Relaxed structures: PbSnSb2

Films of PbSnSb2 with (11-20) faces were cut to different thicknesses. Each has the bulk's composition, and bare surfaces. The in-plane lattice was held at the bulk's, and all atoms relaxed.

PbSnSb2 (P-6m2), relaxed in PBE (SIESTA):
{"group": "P-6m2", "cell": {"a": 5.314, "c": 6.267}, "sites": [["Pb", "1f", "2/3", "1/3", 0.5], ["Sb", "1b", 0, 0, 0.5], ["Sb", "1e", "2/3", "1/3", 0], ["Sn", "1a", 0, 0, 0]]}

The (11-20) surface of PbSnSb2 (P-6m2), 5.1 Å film, relaxed in LDA (VASP):
8
Lattice="6.0758 0 0 0 8.916 0 0 0 15.5738" pbc="T T F"
Sb 0.38 4.191 6.348
Sb 3.418 7.659 6.455
Sn 3.418 4.771 6.706
Pb 0.38 7.155 6.664
Sn 3.418 0.313 8.868
Pb 0.38 2.697 8.909
Sb 3.418 3.201 9.118
Sb 0.38 8.649 9.226

The (11-20) surface of PbSnSb2 (P-6m2), 5.1 Å film, relaxed in PBE (SIESTA):
8
Lattice="6.2672 0 0 0 9.2051 0 0 0 15.5738" pbc="T T F"
Sb 0.392 4.32 6.272
Sb 3.525 7.913 6.4
Pb 0.392 7.384 6.648
Sn 3.525 4.93 6.683
Sn 3.525 0.327 8.891
Pb 0.392 2.782 8.926
Sb 3.525 3.311 9.174
Sb 0.392 8.922 9.302

The (11-20) surface of PbSnSb2 (P-6m2), 7.7 Å film, relaxed in LDA (VASP):
12
Lattice="6.0758 0 0 0 8.916 0 0 0 18.1476" pbc="T T F"
Sb 0.38 4.227 6.36
Sb 3.418 7.617 6.504
Pb 0.38 7.157 6.605
Sn 3.418 4.772 6.744
Pb 0.38 2.983 9.074
Sb 3.418 3.046 9.074
Sb 0.38 8.84 9.074
Sn 3.418 8.913 9.074
Sn 3.418 4.772 11.404
Pb 0.38 7.157 11.542
Sb 3.418 7.617 11.643
Sb 0.38 4.227 11.788

The (11-20) surface of PbSnSb2 (P-6m2), 7.7 Å film, relaxed in PBE (SIESTA):
12
Lattice="6.2672 0 0 0 9.2051 0 0 0 18.1476" pbc="T T F"
Sb 0.392 4.344 6.253
Sb 3.525 7.876 6.417
Pb 0.392 7.371 6.522
Sn 3.525 4.945 6.675
Pb 0.392 3.087 9.074
Sb 3.525 3.172 9.074
Sb 0.392 9.119 9.074
Sn 3.525 9.191 9.074
Sn 3.525 4.945 11.473
Pb 0.392 7.371 11.626
Sb 3.525 7.876 11.731
Sb 0.392 4.344 11.894

The (11-20) surface of PbSnSb2 (P-6m2), 10.3 Å film, relaxed in LDA (VASP):
16
Lattice="6.0758 0 0 0 8.916 0 0 0 20.7215" pbc="T T F"
Sb 0.38 4.278 6.212
Sb 3.418 7.598 6.447
Sn 3.418 4.732 6.784
Pb 0.38 7.18 6.762
Pb 0.38 2.967 8.847
Sn 3.418 0 8.997
Sb 3.418 3.006 9.189
Sb 0.38 8.876 9.25
Sb 0.38 4.418 11.471
Sb 3.418 7.464 11.532
Sn 3.418 4.458 11.725
Pb 0.38 7.425 11.874
Sn 3.418 0.274 13.937
Pb 0.38 2.722 13.959
Sb 3.418 3.14 14.274
Sb 0.38 8.736 14.51

The (11-20) surface of PbSnSb2 (P-6m2), 10.3 Å film, relaxed in PBE (SIESTA):
16
Lattice="6.2672 0 0 0 9.2051 0 0 0 20.7215" pbc="T T F"
Sb 0.392 4.401 6.077
Sb 3.525 7.853 6.325
Pb 0.392 7.399 6.648
Sn 3.525 4.901 6.684
Pb 0.392 3.068 8.803
Sn 3.525 9.198 8.949
Sb 3.525 3.108 9.157
Sb 0.392 9.166 9.21
Sb 0.392 4.563 11.511
Sb 3.525 7.71 11.565
Sn 3.525 4.595 11.773
Pb 0.392 7.671 11.918
Sn 3.525 0.298 14.038
Pb 0.392 2.796 14.073
Sb 3.525 3.251 14.397
Sb 0.392 9.004 14.644
